Relaxed structures: SnGe7

One point defect at a time was put into SnGe7: Ge vacancy (site 1 of 7); Ge vacancy (site 4 of 7). The perfect cell has 32 atoms. Its lattice was held, and the atoms relaxed.

A neutral Ge vacancy (site 1 of 7) in SnGe7 (P3m1), 32-atom cell, relaxed in r2SCAN (VASP):
{"group": "P3m1", "cell": {"a": 8.165, "c": 13.481}, "sites": [["Ge", "1b", "1/3", "2/3", 0.2037], ["Ge", "1b", "1/3", "2/3", 0.5243], ["Ge", "1b", "1/3", "2/3", 0.7065], ["Ge", "1c", "2/3", "1/3", 0.2814], ["Ge", "1c", "2/3", "1/3", 0.4653], ["Ge", "1c", "2/3", "1/3", 0.981], ["Ge", "3d", 0.1677, 0.3354, 0.4622], ["Ge", "3d", 0.1683, 0.3366, 0.2756], ["Ge", "3d", 0.1794, 0.3589, 0.9899], ["Ge", "3d", 0.33, 0.165, 0.0357], ["Ge", "3d", 0.3301, 0.1651, 0.7079], ["Ge", "3d", 0.3328, 0.1664, 0.5241], ["Ge", "3d", 0.3346, 0.1673, 0.2198], ["Sn", "1c", "2/3", "1/3", 0.783], ["Sn", "3d", 0.1677, 0.3354, 0.7904]]}

A neutral Ge vacancy (site 4 of 7) in SnGe7 (P3m1), 32-atom cell, relaxed in r2SCAN (VASP):
{"group": "P3m1", "cell": {"a": 8.165, "c": 13.481}, "sites": [["Ge", "1a", 0, 0, 0.3114], ["Ge", "1a", 0, 0, 0.9772], ["Ge", "1c", "2/3", "1/3", 0.0373], ["Ge", "1c", "2/3", "1/3", 0.2211], ["Ge", "1c", "2/3", "1/3", 0.5257], ["Ge", "1c", "2/3", "1/3", 0.7085], ["Ge", "3d", 0.0005, 0.5003, 0.2795], ["Ge", "3d", 0.0011, 0.5005, 0.9803], ["Ge", "3d", 0.1614, 0.3228, 0.228], ["Ge", "3d", 0.1651, 0.3302, 0.0412], ["Ge", "3d", 0.1664, 0.3329, 0.5181], ["Ge", "3d", 0.1675, 0.3351, 0.7002], ["Ge", "3d", 0.5013, 0.0026, 0.4626], ["Sn", "1a", 0, 0, 0.7793], ["Sn", "3d", 0.002, 0.501, 0.7816]]}

A neutral Ge vacancy (site 4 of 7) in SnGe7 (P3m1), 32-atom cell, relaxed in PBEsol (GPAW):
{"group": "P3m1", "cell": {"a": 8.172, "c": 13.464}, "sites": [["Ge", "1a", 0, 0, 0.3104], ["Ge", "1a", 0, 0, 0.9796], ["Ge", "1c", "2/3", "1/3", 0.0367], ["Ge", "1c", "2/3", "1/3", 0.2216], ["Ge", "1c", "2/3", "1/3", 0.5219], ["Ge", "1c", "2/3", "1/3", 0.7064], ["Ge", "3d", 0.0019, 0.501, 0.9797], ["Ge", "3d", 0.0044, 0.5022, 0.4688], ["Ge", "3d", 0.15, 0.3, 0.5101], ["Ge", "3d", 0.1635, 0.3271, 0.2304], ["Ge", "3d", 0.1652, 0.3303, 0.696], ["Ge", "3d", 0.1652, 0.3305, 0.0425], ["Ge", "3d", 0.5009, 0.0018, 0.284], ["Sn", "1a", 0, 0, 0.7827], ["Sn", "3d", 0.0044, 0.5022, 0.7803]]}
